Orthorhombic GaIn2P3 from first principles

This crystal was derived from AlB2N3 (Cmcm; itself made from BN by substitution) by replacing Al by Ga, then replacing B by In, then replacing N by P.

PBEsol: plane-wave DFT (VASP), gave the structure
PET-MAD-S 1.6: machine-learned potential, relaxed for itself

Computing times, on virtual CPUs of a shared Intel Xeon server
Method | k-points | One run
PBEsol (VASP) | 7×7×5 | 2.7 min on 4 CPUs
PET-MAD-S 1.6 | n/a | under 1 s on 1 CPU
One run is the wall time to compute the 12-atom cell from scratch, at fixed geometry with those k-points, plus any analysis of its bands, orbitals and charges, which differs between methods.

A machine-learned potential finds that this structure, once disturbed, distorts and gains at least 196 meV per atom. The formation energy's elemental references include orthorhombic P. The density of states is a broadened average over interpolated bands, and can be 20% or more from the value at the Fermi level itself.

Orthorhombic, Cmcm (No. 63), with a = 4.279 Å, b = 22.401 Å, c = 5.730 Å
In 4c (0, 0.0588, 1/4), 4c (0, 0.3832, 1/4)
P 4c (0, 0.6194, 1/4), 4c (0, 0.0556, 3/4), 4c (0, 0.2694, 1/4)
Ga 4c (0, 0.7237, 1/4)

Formation energy (eV/atom): PBEsol gives 0.021, PET-MAD-S 1.6 gives −0.097
Volume per atom (Å³): PBEsol gives 22.88, PET-MAD-S 1.6 gives 23.10
Density of states within 0.4 eV of E_F (states/eV per atom): PBEsol gives 0.40

It has no band gap in PBEsol, and the states at the Fermi level are mainly P p. The tight-binding model GFN1-xTB has no result, as it relaxes the crystal to another structure.

At 0 K, PET-MAD-S 1.6 finds it unstable, with imaginary vibration at the zone centre (down to 250i cm⁻¹). In PBEsol it is unstable against its elements.